La2TiAlSe6 (Fm-3m)

This crystal was built from La2FeAlO6 (Fm-3m; itself made from LaAlO3 by substitution) by replacing O by Se, then replacing Fe by Ti.

How was it computed?
We optimised the atoms and lattice with plane-wave r2SCAN in VASP, keeping the symmetry. For comparison we relaxed it with PBEsol (Quantum ESPRESSO) and the machine-learned potential PET-OMat-S.

Computing times, on virtual CPUs of a shared Intel Xeon server
Method | k-points | One run
r2SCAN (VASP) | 6×6×6 | not given
r2SCAN (GPAW) | 6×6×6 | 4.3 min on 8 CPUs
PBEsol (Quantum ESPRESSO) | 6×6×6 | not given
revTPSS (VASP) | 6×6×6 | not given
PET-OMat-S | n/a | under 1 s on 1 CPU
One run is the wall time to compute the 10-atom cell from scratch, at fixed geometry with those k-points, plus any analysis of its bands, orbitals and charges, which differs between methods.

A machine-learned potential finds that this structure, once disturbed, distorts and gains at least 270 meV per atom. The density of states is a broadened average over interpolated bands, and can be 20% or more from the value at the Fermi level itself.

Where are the atoms?
data_La2TiAlSe6
_symmetry_space_group_name_H-M 'Fm-3m'
_symmetry_Int_Tables_number 225
_cell_length_a 9.87
_cell_length_b 9.87
_cell_length_c 9.87
_cell_angle_alpha 90
_cell_angle_beta 90
_cell_angle_gamma 90
loop_
_atom_site_label
_atom_site_fract_x
_atom_site_fract_y
_atom_site_fract_z
Se1 0 0 0.253
Al1 0 0 0.5
Ti1 0 0 0
La1 0.25 0.25 0.25

What does the calculation predict?
Method | Formation energy (eV/atom) | Volume per atom (Å³) | Density of states at E_F (states/eV per atom)
r2SCAN | −1.420 | 24.04 | 0.68
PBEsol | −1.212 | 23.24 | 0.58
PET-OMat-S | −1.204 | 24.42 | n/a

It has no band gap in r2SCAN, and the states at the Fermi level are mainly Ti d.

What is known of its stability?
At 0 K, PET-OMat-S finds it unstable, with imaginary vibration at the zone centre (down to 105i cm⁻¹).